Relaxed structures: CrCo

Films of CrCo with (110) faces were cut to different thicknesses. Each has the bulk's composition, and bare surfaces. Indices refer to the conventional cell of the ordered crystal (P4/mmm). On the cubic axes of the simpler crystal in which Cr and Co aren't told apart, (110) is of the type {100}. The in-plane lattice was held at the bulk's, and all atoms relaxed.

CrCo (P4/mmm), relaxed in PBEsol (VASP):
{"group": "P4/mmm", "cell": {"a": 2.443, "c": 3.492}, "sites": [["Co", "1a", 0, 0, 0], ["Cr", "1d", 0.5, 0.5, 0.5]]}

The (110) surface of CrCo (P4/mmm), 3.5 Å film, relaxed in PBEsol (VASP) (doubtful):
4
Lattice="3.4915 0 0 0 3.4546 0 0 0 14.7279" pbc="T T F"
Cr 1.746 0 6.629
Co 0 1.727 6.588
Co 0 0 8.14
Cr 1.746 1.727 8.099

The (110) surface of CrCo (P4/mmm), 5.2 Å film, relaxed in PBEsol (VASP) (doubtful):
6
Lattice="3.4915 0 0 0 3.4546 0 0 0 16.4558" pbc="T T F"
Cr 1.746 0 6.551
Co 0 1.727 6.578
Co 0 0 8.228
Cr 1.746 1.727 8.228
Cr 1.746 0 9.905
Co 0 1.727 9.878

The (110) surface of CrCo (P4/mmm), 6.9 Å film, relaxed in PBEsol (VASP) (doubtful):
8
Lattice="3.4915 0 0 0 3.4546 0 0 0 18.1837" pbc="T T F"
Cr 1.746 0 6.598
Co 0 1.727 6.573
Co 0 0 8.225
Cr 1.746 1.727 8.168
Cr 1.746 0 10.016
Co 0 1.727 9.959
Co 0 0 11.611
Cr 1.746 1.727 11.586

The (110) surface of CrCo (P4/mmm), 8.6 Å film, relaxed in PBEsol (VASP) (doubtful):
10
Lattice="3.4915 0 0 0 3.4546 0 0 0 19.9116" pbc="T T F"
Cr 1.746 0 6.591
Co 0 1.727 6.576
Co 0 0 8.237
Cr 1.746 1.727 8.177
Cr 1.746 0 9.956
Co 0 1.727 9.956
Co 0 0 11.675
Cr 1.746 1.727 11.735
Cr 1.746 0 13.32
Co 0 1.727 13.336
